Crystal record: AuInTeSe (P1)

This crystal was built from AuInTe2 (P1) by replacing 50% of the Te by Se in an ordered pattern.

How was it computed?
Our DFT code relaxed the cell in r2SCAN, with our DFT code's soft PAW datasets, plane waves to 500 eV, Gaussian smearing of 0.02 eV. That geometry also served for the hybrid HSE06 (our DFT code). A copy was also relaxed with PBEsol (our DFT code) and the machine-learned potential PET-OMAD-S.

Computing times, on virtual CPUs of a shared AMD EPYC server
Method | k-points | One run
r2SCAN (our DFT code) | 6×4×4 | 2.2 min on 1 CPU
PBEsol (our DFT code) | 6×4×4 | 76 s on 1 CPU
r2SCAN-L (VASP) | 6×4×4 | not given
r2SCAN+D4 (our DFT code) | 6×4×4 | 90 s on 1 CPU
HSE06 (our DFT code) | 3×2×2 | 53 s on 1 CPU
DD-r2SCANH (our DFT code) | 3×2×2 | 85 s on 1 CPU
PET-OMAD-S | n/a | under 1 s on 1 CPU
One run is the wall time to compute the 8-atom cell from scratch, at fixed geometry with those k-points, plus any analysis of its bands, orbitals and charges, which differs between methods. One run of DD-r2SCANH (our DFT code) leaves out the run for its permittivity.

Spin-orbit coupling is left out of the properties listed below, though the crystal holds Te.

What does the calculation predict?
Band gap (eV): r2SCAN gives 1.07, HSE06 gives 1.47, PBEsol gives 0.50
Formation energy (eV/atom): r2SCAN gives −0.337, PBEsol gives −0.194, PET-OMAD-S gives −0.181
Volume per atom (Å³): r2SCAN gives 29.93, PBEsol gives 27.64, PET-OMAD-S gives 27.60
Bulk modulus (GPa): PBEsol gives 25, PET-OMAD-S gives 25
Harmonic-mean electron mass (m_e): r2SCAN gives 0.401, PBEsol gives 0.493
Harmonic-mean hole mass (m_e): PBEsol gives 0.72

In r2SCAN the gap is indirect.

What is known of its stability?
At 0 K, r2SCAN finds a vibration that is very soft or unstable. Its r2SCAN energy of mixing from AuInTe2 and AuInSe2 in the P1 structure is +11 meV/atom.

Where are the atoms?
The crystal is triclinic (P1). Its primitive cell in POSCAR format:
AuInTeSe
1.0
-4.504 -0.0726 -0.0763
-0.037 7.2568 0.3281
-0.0316 1.3932 -7.262
In Se Te Au
2 2 2 2
Direct
0.6502 0.6285 0.3693
0.9968 0.1903 0.4845
0.1504 0.4829 0.2303
0.3244 0.9646 0.7061
0.6377 0.0122 0.2397
0.6637 0.4036 0.716
0.0102 0.989 0.9759
0.0304 0.68 0.708